Relaxed structures: Ti4Co3

Films of Ti4Co3 with (0001) faces were cut to different thicknesses. Each has the bulk's composition, and bare surfaces. The in-plane lattice was held at the bulk's, and all atoms relaxed.

Ti4Co3 (P63/m), relaxed in PBEsol (Quantum ESPRESSO):
{"group": "P6_3/m", "cell": {"a": 7.168, "c": 4.184}, "sites": [["Co", "6h", 0.1046, 0.6293, 0.25], ["Ti", "2d", "1/3", "2/3", 0.75], ["Ti", "6h", 0.0015, 0.2521, 0.25]]}

The (0001) surface of Ti4Co3 (P63/m), 4.2 Å film, relaxed in r2SCAN (VASP):
14
Lattice="7.236 0 0 -3.618 6.2665 0 0 0 15.09" pbc="T T F"
Ti 5.111 0 6.045
Ti 1.062 1.84 6.045
Ti -2.556 4.427 6.045
Co 2.454 0 6.852
Co -1.227 2.125 6.852
Co 2.391 4.141 6.852
Ti 3.618 2.089 7.545
Ti 0 4.178 7.545
Co 4.782 0 8.238
Co 1.227 2.125 8.238
Co -2.391 4.141 8.238
Ti 2.125 0 9.045
Ti -1.062 1.84 9.045
Ti 2.556 4.427 9.045

The (0001) surface of Ti4Co3 (P63/m), 4.2 Å film, relaxed in PBEsol (Quantum ESPRESSO):
14
Lattice="7.1684 0 0 -3.5842 6.208 0 0 0 15.09" pbc="T T F"
Ti 5.047 0 6.045
Ti 1.061 1.837 6.045
Ti -2.524 4.371 6.045
Co 2.428 0 6.858
Co -1.214 2.103 6.858
Co 2.37 4.105 6.858
Ti 3.584 2.069 7.545
Ti 0 4.139 7.545
Co 4.74 0 8.232
Co 1.214 2.103 8.232
Co -2.37 4.105 8.232
Ti 2.121 0 9.045
Ti -1.061 1.837 9.045
Ti 2.524 4.371 9.045

The (0001) surface of Ti4Co3 (P63/m), 6.3 Å film, relaxed in r2SCAN (VASP):
21
Lattice="7.236 0 0 -3.618 6.2665 0 0 0 17.18" pbc="T T F"
Ti 0.908 1.599 6.324
Ti -2.687 4.681 6.324
Ti 1.779 6.253 6.324
Co 3.043 0.673 6.593
Co 5.131 2.299 6.593
Co 2.679 3.294 6.593
Ti 0 4.178 7.174
Ti -0.854 1.587 8.59
Ti 3.618 2.089 8.59
Co 1.25 2.527 8.59
Co -2.055 3.92 8.59
Ti 2.67 4.734 8.59
Co 0.805 6.086 8.59
Ti -1.817 6.212 8.59
Ti 0 4.178 10.006
Co 3.043 0.673 10.587
Co 5.131 2.299 10.587
Co 2.679 3.294 10.587
Ti 0.908 1.599 10.856
Ti -2.687 4.681 10.856
Ti 1.779 6.253 10.856

The (0001) surface of Ti4Co3 (P63/m), 6.3 Å film, relaxed in PBEsol (Quantum ESPRESSO):
21
Lattice="7.1684 0 0 -3.5842 6.208 0 0 0 17.18" pbc="T T F"
Ti 0.89 1.582 6.337
Ti -2.659 4.647 6.337
Ti 1.77 6.188 6.337
Co 3.01 0.66 6.603
Co 5.092 2.277 6.603
Co 2.65 3.271 6.603
Ti 0 4.139 7.169
Ti -0.849 1.561 8.59
Ti 3.584 2.069 8.59
Co 1.24 2.512 8.59
Co -2.029 3.878 8.59
Ti 2.656 4.692 8.59
Co 0.788 6.026 8.59
Ti -1.808 6.162 8.59
Ti 0 4.139 10.011
Co 3.01 0.66 10.577
Co 5.092 2.277 10.577
Co 2.65 3.271 10.577
Ti 0.89 1.582 10.844
Ti -2.659 4.647 10.844
Ti 1.77 6.188 10.844

The (0001) surface of Ti4Co3 (P63/m), 8.4 Å film, relaxed in r2SCAN (VASP):
28
Lattice="7.236 0 0 -3.618 6.2665 0 0 0 19.27" pbc="T T F"
Ti 5.417 0.06 6.281
Ti 0.962 1.545 6.281
Ti 4.475 4.661 6.281
Co 3.108 0.694 6.616
Co 5.081 2.344 6.616
Co 2.665 3.228 6.616
Ti 0 4.178 6.852
Ti -0.861 1.548 8.499
Ti 2.708 4.747 8.499
Ti -1.847 6.238 8.499
Co 1.009 2.902 8.586
Co -1.609 3.942 8.586
Co 0.6 5.689 8.586
Ti 3.618 2.089 8.671
Ti 0 4.178 10.599
Co 3.018 0.578 10.684
Co 5.227 2.325 10.684
Co 2.609 3.364 10.684
Ti 5.465 0.029 10.771
Ti 0.91 1.52 10.771
Ti 4.479 4.718 10.771
Ti 3.618 2.089 12.418
Co 0.953 3.038 12.654
Co -1.463 3.922 12.654
Co 0.51 5.573 12.654
Ti -0.857 1.605 12.989
Ti 2.656 4.722 12.989
Ti -1.799 6.206 12.989

The (0001) surface of Ti4Co3 (P63/m), 8.4 Å film, relaxed in PBEsol (Quantum ESPRESSO):
28
Lattice="7.1684 0 0 -3.5842 6.208 0 0 0 19.27" pbc="T T F"
Ti 5.363 0.051 6.305
Ti 0.947 1.538 6.305
Ti 4.443 4.619 6.305
Co 3.071 0.675 6.629
Co 5.048 2.322 6.629
Co 2.633 3.211 6.629
Ti 0 4.139 6.864
Ti -0.853 1.527 8.505
Ti 2.688 4.706 8.505
Ti -1.835 6.183 8.505
Co 1.006 2.874 8.595
Co -1.598 3.9 8.595
Co 0.593 5.642 8.595
Ti 3.584 2.069 8.669
Ti 0 4.139 10.601
Co 2.991 0.566 10.675
Co 5.183 2.308 10.675
Co 2.579 3.334 10.675
Ti 5.419 0.025 10.765
Ti 0.896 1.502 10.765
Ti 4.437 4.681 10.765
Ti 3.584 2.069 12.406
Co 0.951 2.997 12.641
Co -1.464 3.886 12.641
Co 0.513 5.533 12.641
Ti -0.859 1.589 12.965
Ti 2.637 4.67 12.965
Ti -1.778 6.157 12.965

The (0001) surface of Ti4Co3 (P63/m), 10.5 Å film, relaxed in r2SCAN (VASP):
35
Lattice="7.236 0 0 -3.618 6.2665 0 0 0 21.36" pbc="T T F"
Ti 5.418 0.064 6.284
Ti 0.964 1.542 6.284
Ti 4.471 4.66 6.284
Co 3.111 0.699 6.612
Co 5.075 2.345 6.612
Co 2.668 3.223 6.612
Ti 0 4.178 6.816
Ti -0.873 1.561 8.493
Ti 2.703 4.73 8.493
Ti -1.83 6.242 8.493
Co 0.989 2.931 8.582
Co -1.574 3.945 8.582
Co 0.585 5.658 8.582
Ti 3.618 2.089 8.698
Ti 5.448 0.028 10.68
Co 3.048 0.625 10.68
Ti 0.918 1.535 10.68
Co 5.171 2.328 10.68
Co 2.635 3.314 10.68
Ti 0 4.178 10.68
Ti 4.488 4.704 10.68
Ti 3.618 2.089 12.662
Co 0.989 2.931 12.778
Co -1.574 3.945 12.778
Co 0.585 5.658 12.778
Ti -0.873 1.561 12.867
Ti 2.703 4.73 12.867
Ti -1.83 6.242 12.867
Ti 0 4.178 14.544
Co 3.111 0.699 14.748
Co 5.075 2.345 14.748
Co 2.668 3.223 14.748
Ti 5.418 0.064 15.076
Ti 0.964 1.542 15.076
Ti 4.471 4.66 15.076

The (0001) surface of Ti4Co3 (P63/m), 10.5 Å film, relaxed in PBEsol (Quantum ESPRESSO):
35
Lattice="7.1684 0 0 -3.5842 6.208 0 0 0 21.36" pbc="T T F"
Ti 5.362 0.055 6.306
Ti 0.95 1.537 6.306
Ti 4.44 4.616 6.306
Co 3.071 0.679 6.624
Co 5.044 2.32 6.624
Co 2.637 3.209 6.624
Ti 0 4.139 6.827
Ti -0.863 1.539 8.498
Ti 2.683 4.691 8.498
Ti -1.82 6.186 8.498
Co 0.986 2.903 8.592
Co -1.563 3.902 8.592
Co 0.577 5.611 8.592
Ti 3.584 2.069 8.692
Ti 5.401 0.029 10.68
Co 3.019 0.615 10.68
Ti 0.908 1.516 10.68
Co 5.126 2.307 10.68
Co 2.607 3.285 10.68
Ti 0 4.139 10.68
Ti 4.443 4.663 10.68
Ti 3.584 2.069 12.668
Co 0.986 2.903 12.768
Co -1.563 3.902 12.768
Co 0.577 5.611 12.768
Ti -0.863 1.539 12.862
Ti 2.683 4.691 12.862
Ti -1.82 6.186 12.862
Ti 0 4.139 14.533
Co 3.071 0.679 14.736
Co 5.044 2.32 14.736
Co 2.637 3.209 14.736
Ti 5.362 0.055 15.054
Ti 0.95 1.537 15.054
Ti 4.44 4.616 15.054
